Relaxed structures: NiAg

In NiAg, every Ag atom was replaced by Cu, Zn, Cd or Pt. Each began in the structure of NiAg, and the atoms and the lattice relaxed within its symmetry.

NiCu (P-6m2), relaxed in LDA (VASP):
{"group": "P-6m2", "cell": {"a": 2.44, "c": 4.052}, "sites": [["Cu", "1b", 0, 0, 0.5], ["Ni", "1e", "2/3", "1/3", 0]]}

NiZn (P-6m2), relaxed in LDA (VASP):
{"group": "P-6m2", "cell": {"a": 2.565, "c": 3.95}, "sites": [["Ni", "1e", "2/3", "1/3", 0], ["Zn", "1b", 0, 0, 0.5]]}

NiCd (P-6m2), unstable to distortion according to a learned potential, relaxed in LDA (VASP) (doubtful):
{"group": "P-6m2", "cell": {"a": 2.809, "c": 4.191}, "sites": [["Cd", "1b", 0, 0, 0.5], ["Ni", "1e", "2/3", "1/3", 0]]}

NiPt (P-6m2), spin-polarized, relaxed in LDA (VASP):
{"group": "P-6m2", "cell": {"a": 2.668, "c": 4.154}, "sites": [["Ni", "1e", "2/3", "1/3", 0], ["Pt", "1b", 0, 0, 0.5]]}

NiPt (P-6m2), held on the lattice of NiAg, spin-polarized, relaxed in LDA (VASP):
{"group": "P-6m2", "cell": {"a": 2.657, "c": 4.304}, "sites": [["Ni", "1e", "2/3", "1/3", 0], ["Pt", "1b", 0, 0, 0.5]]}
